Computed properties of Pt2TlZn (P4/mmm)

Pt2TlZn was built from Pt2CdZn (P4/mmm) by replacing Cd by Tl.

GPAW relaxed the cell in PBEsol, with GPAW's PBE PAW data sets, plane waves to 550 eV, Gaussian smearing of 0.1 eV. A copy was also relaxed with the machine-learned potential PET-OMat-S.

Computing times, on virtual CPUs of a shared server
Method | k-points | One run
PBEsol (GPAW) | 13×13×5 | 1.7 min on 2 CPUs
PET-OMat-S | n/a | under 1 s on 1 CPU
One run is the wall time to compute the 4-atom cell from scratch, at fixed geometry with those k-points, plus any analysis of its bands, orbitals and charges, which differs between methods.

A machine-learned potential finds that this structure, once disturbed, distorts and gains at least 87 meV per atom. The density of states is a broadened average over interpolated bands, and can be 20% or more from the value at the Fermi level itself. The Fermi velocity is from interpolated bands, which at times puts it 10 to 20% too low.

Formation energy (eV/atom): PBEsol gives −0.199, PET-OMat-S gives −0.194
Volume per atom (Å³): PBEsol gives 16.26, PET-OMat-S gives 17.24
Density of states at E_F (states/eV per atom): PBEsol gives 0.45
Mean Fermi velocity (10⁵ m/s): PBEsol gives 5.3

It has no band gap in PBEsol, and the states at the Fermi level are mainly Pt d.

At 0 K, PET-OMat-S finds it unstable against strain.

Tetragonal, P4/mmm (No. 123), with a = 2.980 Å, c = 7.325 Å
Zn 1a (0, 0, 0)
Tl 1b (0, 0, 1/2)
Pt 2h (1/2, 1/2, 0.214)